Crystal record: Cs3Tl2Cl5 (P4/mmm)

Cs3Tl2Cl5 was derived from Cs3Rb2Cl5 (P4/mmm; itself made from CsCl by substitution) by replacing Rb by Tl.

Structure relaxed by PBE in the program Quantum ESPRESSO. Also run on that structure: the hybrid HSE06@PBE (GPAW) and r2SCAN+D4 (VASP). Relaxed separately: the machine-learned potential PET-MAD-S 1.6.

Computing times, on virtual CPUs of a shared server
Method | k-points | One run
PBE (Quantum ESPRESSO) | 6×6×1 | 3.3 min on 6 CPUs
r2SCAN+D4 (VASP) | 6×6×1 | not given
HSE06@PBE (GPAW) | 3×3×1 | not given
PET-MAD-S 1.6 | n/a | 1.7 s on 1 CPU
One run is the wall time to compute the 10-atom cell from scratch, at fixed geometry with those k-points, plus any analysis of its bands, orbitals and charges, which differs between methods.

A machine-learned potential finds that this structure, once disturbed, distorts and gains at least 14 meV per atom. Spin-orbit coupling is left out of the properties listed below, though the crystal holds Tl.

Property | PBE | HSE06@PBE | PET-MAD-S 1.6 | r2SCAN+D4
Band gap (eV) | 3.57 | 4.59 | n/a | 4.06
Formation energy (eV/atom) | −1.576 | n/a | −1.826 | n/a
Volume per atom (Å³) | 33.98 | n/a | 32.44 | n/a

In PBE the gap is indirect; the valence edge is mainly Cl p; the conduction edge is mainly Tl p. Local-orbital LDA in the program SIESTA disagrees on the volume per atom, giving 28.95 Å³.

At 0 K, PET-MAD-S 1.6 finds a vibration that is very soft or unstable.

The crystal is tetragonal (P4/mmm). Its primitive cell in POSCAR format:
Cs3Tl2Cl5
1.0
4.0789 0 0
0 4.0789 0
0 0 20.4238
Cl Tl Cs
5 2 3
Direct
0.5 0.5 0.7915
0.5 0.5 0.6043
0.5 0.5 0.3957
0.5 0.5 0.2085
0.5 0.5 0
0 0 0.6979
0 0 0.3021
0 0 0.8959
0 0 0.5
0 0 0.1041